Crystal record: Pb3Sn3S4Se2 (C2/m)

The starting structure is that of PbSnS2 (R-3m), with 1/3 of the S replaced by Se in one ordered arrangement.

How was it computed?
r2SCAN: meta-GGA DFT (VASP), gave the structure
HSE06: hybrid DFT (VASP), at the r2SCAN geometry
PBEsol: plane-wave DFT (VASP), relaxed for itself

Computing times, on virtual CPUs of a shared Intel Xeon server
Method | k-points | One run
r2SCAN (VASP) | 6×3×6 | not given
r2SCAN (GPAW) | 6×3×6 | 32 min on 8 CPUs
PBEsol (VASP) | 6×3×6 | not given
SCAN (VASP) | 6×3×6 | not given
HSE06 (VASP) | 4×2×4 | not given
One run is the wall time to compute the 12-atom cell from scratch, at fixed geometry with those k-points, plus any analysis of its bands, orbitals and charges, which differs between methods.

Spin-orbit coupling is left out of the properties listed below, though the crystal holds Pb. The formation energy's elemental references include the S8 molecule.

What does the calculation predict?
Property | Method and value
Band gap (eV) | r2SCAN gives 0.07, HSE06 gives 0.24, PBEsol gives 0.00
Formation energy (eV/atom) | r2SCAN gives −0.529, PBEsol gives −0.493
Volume per atom (Å³) | r2SCAN gives 26.56, PBEsol gives 25.53

The r2SCAN gap is so narrow that the bands may be crossed or inverted.

What is known of its stability?
At 0 K, the machine-learned potential PET-OMat-S finds it unstable, with imaginary vibration at the zone centre (down to 39i cm⁻¹).

Where are the atoms?
{"space_group": "C2/m (No. 12)", "abc_angstrom": [18.402, 4.216, 8.444], "angles": [90, 103.36, 90], "sites": [["S", "4i", 0.4992, 0, 0.2437], ["S", "4i", 0.163, 0, 0.0919], ["Se", "4i", 0.1697, 0, 0.5839], ["Sn", "2a", 0, 0, 0], ["Sn", "4i", 0.6635, 0, 0.3217], ["Pb", "4i", 0.3342, 0, 0.1611], ["Pb", "2c", 0, 0, 0.5]]}

Pb has 4 S at 2.95 to 3.07 and 2 Se at 3.03 to 3.04 Å.